Relaxed structures: Ge3Te4

In Ge3Te4, one Ge atom in 12 (site 1 of 2) was replaced by Co, Sn or Pb. All runs used one cell of 28 atoms, in which the atoms and the lattice relaxed.

Ge3Te4 (R-3m), relaxed in r2SCAN+rVV10 (doubtful: the k-mesh, or the interpolation on it, may be too coarse):
{"group": "R-3m", "cell": {"a": 4.09, "c": 39.14}, "sites": [["Ge", "3a", 0, 0, 0], ["Ge", "6c", 0, 0, 0.2428], ["Te", "6c", 0, 0, 0.1288], ["Te", "6c", 0, 0, 0.3756]]}

Ge3Te4 (R-3m), relaxed in rVV10 (doubtful: the k-mesh, or the interpolation on it, may be too coarse):
{"group": "R-3m", "cell": {"a": 4.188, "c": 40.113}, "sites": [["Ge", "3a", 0, 0, 0], ["Ge", "6c", 0, 0, 0.2407], ["Te", "6c", 0, 0, 0.1311], ["Te", "6c", 0, 0, 0.3762]]}

Co substituting for Ge (site 1 of 2) in Ge3Te4 (R-3m), 1 in 12, relaxed in r2SCAN+rVV10 (doubtful: the k-mesh, or the interpolation on it, may be too coarse):
{"group": "R-3m", "cell": {"a": 8.006, "c": 40.92}, "sites": [["Co", "3a", 0, 0, 0], ["Ge", "6c", 0, 0, 0.243], ["Ge", "9e", 0, 0.5, 0], ["Ge", "18h", 0.0014, 0.5007, 0.7566], ["Te", "6c", 0, 0, 0.1272], ["Te", "6c", 0, 0, 0.3738], ["Te", "18h", 0.0024, 0.5012, 0.8733], ["Te", "18h", 0.0261, 0.513, 0.6299]]}

Co substituting for Ge (site 1 of 2) in Ge3Te4 (R-3m), 1 in 12, relaxed in rVV10 (doubtful: the k-mesh, or the interpolation on it, may be too coarse):
{"group": "R-3m", "cell": {"a": 8.193, "c": 41.857}, "sites": [["Co", "3a", 0, 0, 0], ["Ge", "6c", 0, 0, 0.2416], ["Ge", "9e", 0, 0.5, 0], ["Ge", "18h", 0.0025, 0.5012, 0.7588], ["Te", "6c", 0, 0, 0.1298], ["Te", "6c", 0, 0, 0.3744], ["Te", "18h", 0.0033, 0.5016, 0.8716], ["Te", "18h", 0.0285, 0.5142, 0.6299]]}

Sn substituting for Ge (site 1 of 2) in Ge3Te4 (R-3m), 1 in 12, relaxed in r2SCAN+rVV10 (doubtful: the k-mesh, or the interpolation on it, may be too coarse):
{"group": "R-3m", "cell": {"a": 8.118, "c": 40.769}, "sites": [["Ge", "6c", 0, 0, 0.2394], ["Ge", "9e", 0, 0.5, 0], ["Ge", "18h", 0.0009, 0.5004, 0.2423], ["Sn", "3a", 0, 0, 0], ["Te", "6c", 0, 0, 0.1278], ["Te", "6c", 0, 0, 0.3749], ["Te", "18h", 0.0028, 0.5014, 0.1288], ["Te", "18h", 0.0077, 0.5039, 0.3758]]}

Sn substituting for Ge (site 1 of 2) in Ge3Te4 (R-3m), 1 in 12, relaxed in rVV10 (doubtful: the k-mesh, or the interpolation on it, may be too coarse):
{"group": "R-3m", "cell": {"a": 8.349, "c": 41.19}, "sites": [["Ge", "6c", 0, 0, 0.2378], ["Ge", "9e", 0, 0.5, 0], ["Ge", "18h", 0.001, 0.5005, 0.2406], ["Sn", "3a", 0, 0, 0], ["Te", "6c", 0, 0, 0.13], ["Te", "6c", 0, 0, 0.3758], ["Te", "18h", 0.0021, 0.501, 0.131], ["Te", "18h", 0.0075, 0.5037, 0.3765]]}

Pb substituting for Ge (site 1 of 2) in Ge3Te4 (R-3m), 1 in 12, relaxed in r2SCAN+rVV10 (doubtful: the k-mesh, or the interpolation on it, may be too coarse):
{"group": "R-3m", "cell": {"a": 8.229, "c": 39.493}, "sites": [["Ge", "6c", 0, 0, 0.2397], ["Ge", "9e", 0, 0.5, 0], ["Ge", "18h", 0.0013, 0.5006, 0.2423], ["Pb", "3a", 0, 0, 0], ["Te", "6c", 0, 0, 0.1286], ["Te", "6c", 0, 0, 0.3756], ["Te", "18h", 0.0041, 0.5021, 0.1299], ["Te", "18h", 0.0153, 0.5076, 0.378]]}

Pb substituting for Ge (site 1 of 2) in Ge3Te4 (R-3m), 1 in 12, relaxed in rVV10 (doubtful: the k-mesh, or the interpolation on it, may be too coarse):
{"group": "R-3m", "cell": {"a": 8.434, "c": 40.357}, "sites": [["Ge", "6c", 0, 0, 0.2376], ["Ge", "9e", 0, 0.5, 0], ["Ge", "18h", 0.001, 0.5005, 0.2405], ["Pb", "3a", 0, 0, 0], ["Te", "6c", 0, 0, 0.1306], ["Te", "6c", 0, 0, 0.3762], ["Te", "18h", 0.0042, 0.5021, 0.1319], ["Te", "18h", 0.0154, 0.5077, 0.3785]]}
